Computed properties of Ti2Ru2In (P4/mbm)

Ti2Ru2In was built from Ti2Co2In (P4/mbm) by replacing Co by Ni, then replacing Ni by Ru.

Method
The geometry is from r2SCAN (VASP, 450 eV cutoff) under symmetry constraints. Values from PBEsol (GPAW) and the machine-learned potential PET-OMat-S follow a separate relaxation.

Computing times, on virtual CPUs of a shared Intel Xeon server
Method | k-points | One run
r2SCAN (VASP) | 5×5×10 | not given
PBEsol (GPAW) | 5×5×10 | 1.7 min on 6 CPUs
PET-OMat-S | n/a | under 1 s on 1 CPU
One run is the wall time to compute the 10-atom cell from scratch, at fixed geometry with those k-points, plus any analysis of its bands, orbitals and charges, which differs between methods.

A machine-learned potential finds that this structure, once disturbed, distorts and gains at least 160 meV per atom. Optical values are for the mean permittivity over polarisations, from direct transitions, broadened by 0.1 eV or more, and lack excitons, local fields and phonons. They have a k-mesh of their own (8×8×14), which can leave them a few per cent off. Free electrons have Gaussian fillings of 0.2 eV here, and an assumed damping of 0.1 eV. In tests on known metals, the reflectance of orange or red light was typically 5 points off, but up to 30 in coloured ones such as copper and gold. In tests on known crystals, the index and extinction at 193 nm were typically 0.1 off, and at times 0.6.

Structure
The crystal is tetragonal (P4/mbm). Its primitive cell in extended XYZ format, in Å:
10
Lattice="7.3349 0 0 0 7.3349 0 0 0 3.0357" pbc="T T T"
Ti 1.114 4.781 0
Ti 6.221 2.553 0
Ti 2.553 1.114 0
Ti 4.781 6.221 0
Ru 2.624 6.291 1.518
Ru 4.711 1.044 1.518
Ru 1.044 2.624 1.518
Ru 6.291 4.711 1.518
In 0 0 1.518
In 3.667 3.667 1.518

Properties
Formation energy (eV/atom): r2SCAN gives −0.387, PBEsol gives −0.319, PET-OMat-S gives −0.311
Volume per atom (Å³): r2SCAN gives 16.33, PBEsol gives 15.94, PET-OMat-S gives 16.58
Reflectance at 589 nm (%): r2SCAN gives 56.5, PBEsol gives 55.8
Refractive index at 589 nm: r2SCAN gives 3.50, PBEsol gives 3.34
Extinction coefficient at 193 nm: r2SCAN gives 2.36, PBEsol gives 2.27
Bulk modulus (GPa): PET-OMat-S gives 147

It has no band gap in r2SCAN, and the states at the Fermi level are mainly Ti d and Ru d.

Stability
At 0 K, PET-OMat-S finds it unstable, with imaginary vibration at the zone centre (down to 76i cm⁻¹).